Relaxed structures: SbNS

In SbNS, every S atom was replaced by Se or Te. Each began in the structure of SbNS, and the atoms and the lattice relaxed within its symmetry.

SbNS (P21/c), relaxed in rVV10 (our DFT code):
{"group": "P2_1/c", "cell": {"a": 9.011, "b": 5.119, "c": 8.667, "beta": 111.19}, "sites": [["N", "4e", 0.4723, 0.5758, 0.953], ["S", "4e", 0.1518, 0.1392, 0.7388], ["Sb", "4e", 0.1041, 0.6717, 0.444]]}

SbNS (P21/c), relaxed in optB88-vdW (SIESTA):
{"group": "P2_1/c", "cell": {"a": 8.932, "b": 5.272, "c": 8.681, "beta": 117.76}, "sites": [["N", "4e", 0.4643, 0.5694, 0.9445], ["S", "4e", 0.151, 0.1022, 0.7404], ["Sb", "4e", 0.1148, 0.6739, 0.4681]]}

SbNTe (P21/c), relaxed in HSE06+D3(BJ) (our DFT code):
{"group": "P2_1/c", "cell": {"a": 8.763, "b": 4.662, "c": 9.633, "beta": 97.77}, "sites": [["N", "4e", 0.4818, 0.6053, 0.9796], ["Sb", "4e", 0.0877, 0.698, 0.4228], ["Te", "4e", 0.1931, 0.1989, 0.7312]]}
